Relaxed structures: NiSi

The crystal structure of NiSi was changed from P213 to rocksalt, wurtzite, CsCl type or NiAs type. The composition was held, and the atoms and the lattice relaxed within each structure's symmetry.

NiSi (Fm-3m), unstable to distortion according to a learned potential, relaxed in vdW-DF2 (SIESTA):
{"group": "Fm-3m", "cell": {"a": 4.892}, "sites": [["Ni", "4a", 0, 0, 0], ["Si", "4b", 0, 0, 0.5]]}

NiSi (P63/mmc), started as wurtzite, unstable to distortion according to a learned potential, relaxed in vdW-DF2 (SIESTA):
{"group": "P6_3/mmc", "cell": {"a": 4.09, "c": 4.67}, "sites": [["Ni", "2d", "1/3", "2/3", 0.75], ["Si", "2c", "1/3", "2/3", 0.25]]}

NiSi (Pm-3m), unstable to distortion according to a learned potential, relaxed in vdW-DF2 (SIESTA):
{"group": "Pm-3m", "cell": {"a": 2.918}, "sites": [["Ni", "1a", 0, 0, 0], ["Si", "1b", 0.5, 0.5, 0.5]]}

NiSi (P63/mmc), started as NiAs type, unstable to distortion according to a learned potential, relaxed in vdW-DF2 (SIESTA):
{"group": "P6_3/mmc", "cell": {"a": 3.61, "c": 4.965}, "sites": [["Ni", "2a", 0, 0, 0], ["Si", "2c", "1/3", "2/3", 0.25]]}
